Relaxed structures: RbBr

In RbBr, a fraction x of the Rb atoms was replaced by Ag. Every composition used one cell of 8 atoms with 4 of these sites, and the atoms and the lattice relaxed.

Rb3AgBr4 (Pm-3m), unstable to distortion according to a learned potential, relaxed in PBE (VASP):
{"group": "Pm-3m", "cell": {"a": 6.755}, "sites": [["Ag", "1a", 0, 0, 0], ["Br", "1b", 0.5, 0.5, 0.5], ["Br", "3d", 0, 0, 0.5], ["Rb", "3c", 0, 0.5, 0.5]]}

RbAgBr2 (P4/mmm), relaxed in PBEsol (Quantum ESPRESSO):
{"group": "P4/mmm", "cell": {"a": 4.439, "c": 6.24}, "sites": [["Ag", "1a", 0, 0, 0], ["Br", "1b", 0, 0, 0.5], ["Br", "1c", 0.5, 0.5, 0], ["Rb", "1d", 0.5, 0.5, 0.5]]}

RbAgBr2 (P4/mmm), relaxed in PBE (VASP):
{"group": "P4/mmm", "cell": {"a": 4.58, "c": 6.436}, "sites": [["Ag", "1a", 0, 0, 0], ["Br", "1b", 0, 0, 0.5], ["Br", "1c", 0.5, 0.5, 0], ["Rb", "1d", 0.5, 0.5, 0.5]]}

RbAg3Br4 (Pm-3m), unstable to distortion according to a learned potential, relaxed in PBE (VASP):
{"group": "Pm-3m", "cell": {"a": 6.152}, "sites": [["Ag", "3d", 0, 0, 0.5], ["Br", "1a", 0, 0, 0], ["Br", "3c", 0, 0.5, 0.5], ["Rb", "1b", 0.5, 0.5, 0.5]]}
